Relaxed structures: YLuAl2O6

Biaxial strain was applied to YLuAl2O6 in the (0001) plane. Positive strain is tensile. The atoms and the rest of the lattice relaxed, so that the only stress is the imposed one.

YLuAl2O6 (P-3m1), unstable to distortion according to a learned potential, relaxed in PBE (Quantum ESPRESSO):
{"group": "P-3m1", "cell": {"a": 3.418, "c": 11.482}, "sites": [["Al", "2d", "1/3", "2/3", 0.2536], ["Lu", "1b", 0, 0, 0.5], ["O", "2c", 0, 0, 0.2538], ["O", "2d", "1/3", "2/3", 0.0939], ["O", "2d", "1/3", "2/3", 0.4127], ["Y", "1a", 0, 0, 0]]}

YLuAl2O6 (P-3m1), -1% biaxial strain in the (0001) plane, relaxed in PBE (Quantum ESPRESSO):
{"group": "P-3m1", "cell": {"a": 3.384, "c": 11.6}, "sites": [["Al", "2d", "1/3", "2/3", 0.2536], ["Lu", "1b", 0, 0, 0.5], ["O", "2c", 0, 0, 0.2538], ["O", "2d", "1/3", "2/3", 0.0947], ["O", "2d", "1/3", "2/3", 0.412], ["Y", "1a", 0, 0, 0]]}

YLuAl2O6 (P-3m1), +1% biaxial strain in the (0001) plane, relaxed in PBE (Quantum ESPRESSO):
{"group": "P-3m1", "cell": {"a": 3.453, "c": 11.365}, "sites": [["Al", "2d", "1/3", "2/3", 0.2536], ["Lu", "1b", 0, 0, 0.5], ["O", "2c", 0, 0, 0.2539], ["O", "2d", "1/3", "2/3", 0.0931], ["O", "2d", "1/3", "2/3", 0.4135], ["Y", "1a", 0, 0, 0]]}

YLuAl2O6 (P-3m1), +2% biaxial strain in the (0001) plane, relaxed in PBE (Quantum ESPRESSO):
{"group": "P-3m1", "cell": {"a": 3.487, "c": 11.25}, "sites": [["Al", "2d", "1/3", "2/3", 0.2536], ["Lu", "1b", 0, 0, 0.5], ["O", "2c", 0, 0, 0.2539], ["O", "2d", "1/3", "2/3", 0.0922], ["O", "2d", "1/3", "2/3", 0.4143], ["Y", "1a", 0, 0, 0]]}

YLuAl2O6 (P-3m1), +2% biaxial strain in the (0001) plane, other dimensions held, relaxed in PBE (Quantum ESPRESSO):
{"group": "P-3m1", "cell": {"a": 3.487, "c": 11.482}, "sites": [["Al", "2d", "1/3", "2/3", 0.2536], ["Lu", "1b", 0, 0, 0.5], ["O", "2c", 0, 0, 0.2539], ["O", "2d", "1/3", "2/3", 0.0931], ["O", "2d", "1/3", "2/3", 0.4133], ["Y", "1a", 0, 0, 0]]}
